Relaxed structures: Bi2Sb4Te9

In Bi2Sb4Te9, one Te atom in 18 (site 3 of 5) was replaced by Se or I. All runs used one cell of 30 atoms, in which the atoms and the lattice relaxed.

Bi2Sb4Te9 (P-1), relaxed in PBE+D3(BJ) (VASP):
{"group": "P-1", "cell": {"a": 4.307, "b": 10.371, "c": 11.399, "alpha": 81.04, "beta": 79.2, "gamma": 78.06}, "sites": [["Bi", "2i", 0.3009, 0.1969, 0.2015], ["Sb", "2i", 0.0298, 0.8054, 0.1342], ["Sb", "2i", 0.3667, 0.8006, 0.4658], ["Te", "1d", 0.5, 0, 0], ["Te", "2i", 0.1114, 0.3698, 0.4084], ["Te", "2i", 0.1665, 0.0044, 0.6625], ["Te", "2i", 0.2163, 0.6314, 0.9352], ["Te", "2i", 0.4489, 0.365, 0.7384]]}

Se substituting for Te (site 3 of 5) in Bi2Sb4Te9 (P-1), 1 in 18, relaxed in PBE+D3(BJ) (VASP):
30
Lattice="-0.0034 -8.5889 -0.0066 10.1171 -2.1432 0.0687 1.31 2.1562 11.0892" pbc="T T T"
Te -0.003 -6.435 -0.006
Se 3.615 -8.591 0.724
Te 3.838 -4.293 0.73
Sb 8.315 -6.439 1.544
Sb 8.327 -2.138 1.542
Bi 2.283 -6.481 2.199
Bi 2.277 -2.105 2.205
Te 6.75 -8.583 2.939
Te 6.76 -4.285 2.953
Te 0.452 -4.295 3.703
Te 10.529 -2.138 3.812
Te 4.287 -6.441 4.533
Te 4.283 -2.141 4.53
Sb 8.713 -8.579 5.214
Sb 8.73 -4.289 5.22
Sb 2.719 -4.292 5.93
Sb 2.738 0.009 5.937
Te 7.143 -6.429 6.6
Te 7.143 -2.14 6.597
Te 0.919 -6.445 7.364
Te 0.91 -2.131 7.351
Te 4.68 -4.296 8.214
Te 4.69 0.012 8.218
Bi 9.17 -6.431 8.907
Bi 9.129 -2.135 8.941
Sb 3.131 -2.139 9.602
Sb 3.127 -6.435 9.662
Te 7.58 -4.315 10.441
Te 7.583 0.047 10.445
Te 11.418 -2.141 11.15

I substituting for Te (site 3 of 5) in Bi2Sb4Te9 (P-1), 1 in 18, relaxed in PBE+D3(BJ) (VASP):
30
Lattice="0.0062 -8.7194 0.0081 10.0726 -2.1872 0.107 1.3386 2.1684 11.1749" pbc="T T T"
I 3.794 -8.734 0.789
Te 3.774 -4.356 0.798
Sb 8.311 -6.533 1.575
Sb 8.324 -2.199 1.579
Bi 2.173 -6.452 2.357
Bi 2.14 -2.271 2.372
Te 6.76 -8.727 2.991
Te 6.765 -4.361 2.989
Te 10.522 -6.563 3.929
Te 10.48 -2.182 3.907
Te 4.295 -6.549 4.583
Te 4.304 -2.188 4.564
Sb 8.55 -8.762 5.3
Sb 8.644 -4.337 5.327
Sb 2.83 -4.344 6.004
Sb 2.77 -0.031 5.965
Te 7.129 -6.531 6.704
Te 7.099 -2.209 6.73
Te 0.976 -6.534 7.366
Te 0.965 -2.2 7.386
Te 4.701 -4.384 8.305
Te 4.67 -0.006 8.273
Bi 9.178 -6.544 9.021
Bi 9.217 -2.206 9.01
Sb 2.978 -6.554 9.532
Sb 3.145 -2.191 9.694
Te 7.656 -4.347 10.521
Te 7.668 -0.04 10.507
Te 1.356 -4.367 11.171
Te 1.352 -0.016 11.17
